Relaxed structures: Zr3CN

One point defect at a time was put into Zr3CN: C vacancy; N vacancy; Zr vacancy (next to 3 C and 3 N). The perfect cell has 35 atoms. Its lattice was held, and the atoms relaxed.

Zr3CN (R3m), relaxed in r2SCAN:
{"group": "R3m", "cell": {"a": 3.313, "c": 23.857}, "sites": [["C", "3a", 0, 0, 0.3903], ["N", "3a", 0, 0, 0.6092], ["Zr", "3a", 0, 0, 0.2254], ["Zr", "3a", 0, 0, 0.7755], ["Zr", "3a", 0, 0, 0.9997]]}

A neutral C vacancy in Zr3CN (R3m), 35-atom cell, relaxed in r2SCAN:
{"group": "R3", "cell": {"a": 8.766, "c": 23.857}, "sites": [["C", "9b", 0.0481, 0.8082, 0.7051], ["C", "9b", 0.1422, 0.4268, 0.0386], ["N", "3a", 0, 0, 0.8195], ["N", "9b", 0.0458, 0.807, 0.4853], ["N", "9b", 0.1439, 0.4292, 0.8189], ["Zr", "3a", 0, 0, 0.2027], ["Zr", "3a", 0, 0, 0.4286], ["Zr", "3a", 0, 0, 0.6526], ["Zr", "9b", 0.047, 0.8107, 0.8707], ["Zr", "9b", 0.0484, 0.8092, 0.32], ["Zr", "9b", 0.0494, 0.8023, 0.0976], ["Zr", "9b", 0.1386, 0.4239, 0.6506], ["Zr", "9b", 0.1409, 0.4295, 0.2042], ["Zr", "9b", 0.1413, 0.4289, 0.4284]]}

A neutral C vacancy in Zr3CN (R3m), 35-atom cell, relaxed in PBEsol:
{"group": "R3", "cell": {"a": 8.695, "c": 23.599}, "sites": [["C", "9b", 0.049, 0.24, 0.6285], ["C", "9b", 0.1415, 0.7149, 0.9621], ["N", "3a", 0, 0, 0.1802], ["N", "9b", 0.0481, 0.2376, 0.8474], ["N", "9b", 0.1406, 0.7126, 0.1809], ["Zr", "3a", 0, 0, 0.3472], ["Zr", "3a", 0, 0, 0.5711], ["Zr", "3a", 0, 0, 0.7975], ["Zr", "9b", 0.0445, 0.2371, 0.4629], ["Zr", "9b", 0.0462, 0.2378, 0.2379], ["Zr", "9b", 0.0481, 0.2421, 0.0156], ["Zr", "9b", 0.1364, 0.716, 0.5689], ["Zr", "9b", 0.1431, 0.7155, 0.3467], ["Zr", "9b", 0.144, 0.7139, 0.7963]]}

A neutral N vacancy in Zr3CN (R3m), 35-atom cell, relaxed in r2SCAN:
{"group": "R3", "cell": {"a": 8.766, "c": 23.857}, "sites": [["C", "3a", 0, 0, 0.4668], ["C", "9b", 0.0478, 0.8106, 0.1341], ["C", "9b", 0.1409, 0.428, 0.4672], ["N", "9b", 0.0462, 0.8106, 0.9146], ["N", "9b", 0.1426, 0.4289, 0.2482], ["Zr", "3a", 0, 0, 0.0825], ["Zr", "3a", 0, 0, 0.6332], ["Zr", "3a", 0, 0, 0.8573], ["Zr", "9b", 0.0452, 0.8089, 0.7472], ["Zr", "9b", 0.046, 0.8082, 0.524], ["Zr", "9b", 0.0484, 0.8025, 0.3004], ["Zr", "9b", 0.1376, 0.4212, 0.8561], ["Zr", "9b", 0.1397, 0.4248, 0.631], ["Zr", "9b", 0.1437, 0.43, 0.0813]]}

A neutral N vacancy in Zr3CN (R3m), 35-atom cell, relaxed in PBEsol:
{"group": "R3", "cell": {"a": 8.695, "c": 23.599}, "sites": [["C", "3a", 0, 0, 0.5337], ["C", "9b", 0.0463, 0.2386, 0.2], ["C", "9b", 0.1438, 0.7144, 0.533], ["N", "9b", 0.0475, 0.2384, 0.4181], ["N", "9b", 0.1438, 0.7136, 0.7518], ["Zr", "3a", 0, 0, 0.1424], ["Zr", "3a", 0, 0, 0.3672], ["Zr", "3a", 0, 0, 0.9176], ["Zr", "9b", 0.0473, 0.2368, 0.5853], ["Zr", "9b", 0.0485, 0.241, 0.0358], ["Zr", "9b", 0.0495, 0.2449, 0.8103], ["Zr", "9b", 0.1362, 0.7151, 0.3666], ["Zr", "9b", 0.1418, 0.713, 0.1423], ["Zr", "9b", 0.1418, 0.7117, 0.9193]]}

A neutral Zr vacancy (next to 3 C and 3 N) in Zr3CN (R3m), 35-atom cell, relaxed in r2SCAN:
{"group": "R3", "cell": {"a": 8.766, "c": 23.857}, "sites": [["C", "3a", 0, 0, 0.6098], ["C", "9b", 0.0444, 0.8071, 0.2765], ["C", "9b", 0.132, 0.4145, 0.6065], ["N", "3a", 0, 0, 0.3909], ["N", "9b", 0.0499, 0.7973, 0.0611], ["N", "9b", 0.1399, 0.4282, 0.3902], ["Zr", "3a", 0, 0, 0.2251], ["Zr", "3a", 0, 0, 0.774], ["Zr", "9b", 0.0471, 0.8158, 0.8942], ["Zr", "9b", 0.05, 0.8082, 0.667], ["Zr", "9b", 0.053, 0.8143, 0.4418], ["Zr", "9b", 0.1406, 0.4252, 0.0004], ["Zr", "9b", 0.1481, 0.4281, 0.2245], ["Zr", "9b", 0.1499, 0.4381, 0.771]]}

A neutral Zr vacancy (next to 3 C and 3 N) in Zr3CN (R3m), 35-atom cell, relaxed in PBEsol:
{"group": "R3", "cell": {"a": 8.695, "c": 23.599}, "sites": [["C", "3a", 0, 0, 0.3906], ["C", "9b", 0.0504, 0.2508, 0.0602], ["C", "9b", 0.1407, 0.7114, 0.3905], ["N", "3a", 0, 0, 0.6087], ["N", "9b", 0.0453, 0.2384, 0.2763], ["N", "9b", 0.1318, 0.7163, 0.6057], ["Zr", "3a", 0, 0, 0.2262], ["Zr", "3a", 0, 0, 0.7749], ["Zr", "9b", 0.0453, 0.2293, 0.8957], ["Zr", "9b", 0.0488, 0.2412, 0.666], ["Zr", "9b", 0.0533, 0.2386, 0.4422], ["Zr", "9b", 0.1414, 0.7161, 0.9993], ["Zr", "9b", 0.148, 0.72, 0.2248], ["Zr", "9b", 0.1486, 0.7136, 0.7726]]}
